Crystal record: NiTaO4 (Cmmm)

NiTaO4 was modelled from CrTaO4 (Cmmm; itself made from RuO2 by substitution) by replacing Cr by Ni.

How was it computed?
VASP relaxed the cell in PBE, with PBE PAW potentials (O, Ni, Ta_pv), a 520 eV cutoff, Gaussian smearing of 0.1 eV. A copy was also relaxed with the machine-learned potential MACE-MPA-0.

Computing times, on virtual CPUs of a shared server
Method | k-points | One run
PBE (VASP) | 8×8×12 | 4.8 min on 1 CPU
r2SCAN (VASP) | 8×8×12 | 4.5 min on 6 CPUs
MACE-MPA-0 | n/a | under 1 s on 1 CPU
One run is the wall time to compute the 6-atom cell from scratch, at fixed geometry with those k-points, plus any analysis of its bands, orbitals and charges, which differs between methods.

The density of states is a broadened average over interpolated bands, and can be 20% or more from the value at the Fermi level itself. PBE often misses the gap of magnetic compounds like this one. Bulk NiTaO4 was computed with parallel spins. At its relaxed geometry under PBE, the lower of two antiparallel starts ends within 15 meV per magnetic atom, so the true order is left open.

Where are the atoms?
{"space_group": "Cmmm (No. 65)", "abc_angstrom": [6.436, 6.784, 3.018], "angles": [90, 90, 90], "sites": [["O", "4h", 0.1886, 0, 0.5], ["O", "4i", 0, 0.3081, 0], ["Ni", "2a", 0, 0, 0], ["Ta", "2c", 0, 0.5, 0.5]]}

What does the calculation predict?
Formation energy (eV/atom): PBE gives −1.874
Spin moment per atom (μB): PBE gives 0.19
Volume per atom (Å³): PBE gives 10.98, MACE-MPA-0 gives 11.52
Bulk modulus (GPa): PBE gives 138, MACE-MPA-0 gives 135
Density of states at E_F (states/eV per atom): PBE gives 0.33
Shear modulus (GPa): PBE gives 75, MACE-MPA-0 gives 75
Debye temperature from elasticity (K): PBE gives 467, MACE-MPA-0 gives 469

It has no band gap in PBE, and the states at the Fermi level are mainly Ni d and O p.

What is known of its stability?
At 0 K, MACE-MPA-0 finds it unstable, with imaginary vibration in a supercell of 48 atoms (down to 45i cm⁻¹).